Crystal record: Y4InGa3Al8 (I4/mmm)

This crystal was modelled from YGaAl2 (P4/mmm) by replacing 25% of the Ga by In in an ordered pattern.

How was it computed?
The geometry is from r2SCAN (our DFT code, 500 eV cutoff) under symmetry constraints. Values from PBEsol (our DFT code), the machine-learned potential MACE-MPA-0 and the hybrid HSEsol (our DFT code) follow a separate relaxation.

Computing times, on virtual CPUs of a shared AMD EPYC server
Method | k-points | One run
r2SCAN (our DFT code) | 5×5×5 | 52 s on 1 CPU
r2SCAN (VASP) | 5×5×5 | not given
PBEsol (our DFT code) | 5×5×5 | 31 s on 1 CPU
r2SCAN (our DFT code, second run) | 5×5×5 | 45 s on 1 CPU
HSE06 (our DFT code) | 5×5×5 | 74 s on 6 CPUs
HSEsol (our DFT code) | 5×5×5 | 77 s on 6 CPUs
MACE-MPA-0 | n/a | under 1 s on 1 CPU
One run is the wall time to compute the 16-atom cell from scratch, at fixed geometry with those k-points, plus any analysis of its bands, orbitals and charges, which differs between methods.

HSEsol tends to make a metal's bands too wide and its moments too large, so a GGA is often nearer to measurement. HSEsol is HSE06's screened hybrid on PBEsol in place of PBE. The density of states is a broadened average over interpolated bands, and can be 20% or more from the value at the Fermi level itself.

Where are the atoms?
{"space_group": "I4/mmm (No. 139)", "abc_angstrom": [8.537, 8.537, 8.565], "angles": [90, 90, 90], "sites": [["Al", "16n", 0, 0.2576, 0.2506], ["In", "2b", 0, 0, 0.5], ["Ga", "4c", 0, 0.5, 0], ["Ga", "2a", 0, 0, 0], ["Y", "8h", 0.2458, 0.2458, 0]]}

What does the calculation predict?
Formation energy (eV/atom): r2SCAN gives −0.462, PBEsol gives −0.470, MACE-MPA-0 gives −0.435
Volume per atom (Å³): r2SCAN gives 19.51, PBEsol gives 19.11, MACE-MPA-0 gives 19.87, HSEsol gives 19.05
Bulk modulus (GPa): PBEsol gives 77, MACE-MPA-0 gives 66
Density of states within 0.4 eV of E_F (states/eV per atom): r2SCAN gives 0.32, PBEsol gives 0.34, HSEsol gives 0.28
Shear modulus (GPa): PBEsol gives 57, MACE-MPA-0 gives 49
Debye temperature from elasticity (K): PBEsol gives 420, MACE-MPA-0 gives 391

It has no band gap in r2SCAN. It has none in HSE06 or HSEsol either.

What is known of its stability?
At 0 K, PBEsol finds no imaginary vibration at the zone centre. Its r2SCAN energy of mixing from YGaAl2 and YInAl2 in the P4/mmm structure is +3 meV/atom.